Crystal record: RuV3O8 (Cmmm)

This crystal was modelled from RuIr3O8 (Cmmm; itself made from IrO2 by substitution) by replacing Ir by V.

Method
PBE: plane-wave DFT (VASP), gave the structure
PET-OMat-S: machine-learned potential, relaxed for itself

Computing times, on virtual CPUs of a shared server
Method | k-points | One run
PBE (VASP) | 7×7×5 | 3.2 min on 6 CPUs
PET-OMat-S | n/a | under 1 s on 1 CPU
One run is the wall time to compute the 12-atom cell from scratch, at fixed geometry with those k-points, plus any analysis of its bands, orbitals and charges, which differs between methods.

PBE often misses the gap of magnetic compounds like this one. Bulk RuV3O8 was computed with parallel spins. At its relaxed geometry under PBE, one antiparallel start ends within 15 meV per magnetic atom, so the true order is left open.

Properties
Property | Method and value
Volume per atom (Å³) | PET-OMat-S gives 10.44
Bulk modulus (GPa) | PET-OMat-S gives 224

Stability
At 0 K, PET-OMat-S finds no imaginary vibration in a supercell of 48 atoms.

Structure
The crystal is orthorhombic (Cmmm). Its primitive cell in fractional coordinates:
a, b, c = 4.632, 4.632, 5.644 Å; α, β, γ = 90°, 90°, 89.58°
O 0.3039 0.6961 0
O 0.7926 0.7926 0.2612
O 0.6961 0.3039 0
O 0.2074 0.2074 0.2612
O 0.298 0.702 0.5
O 0.7926 0.7926 0.7388
O 0.702 0.298 0.5
O 0.2074 0.2074 0.7388
Ru 0 0 0
V 0.5 0.5 0.2523
V 0.5 0.5 0.7477
V 0 0 0.5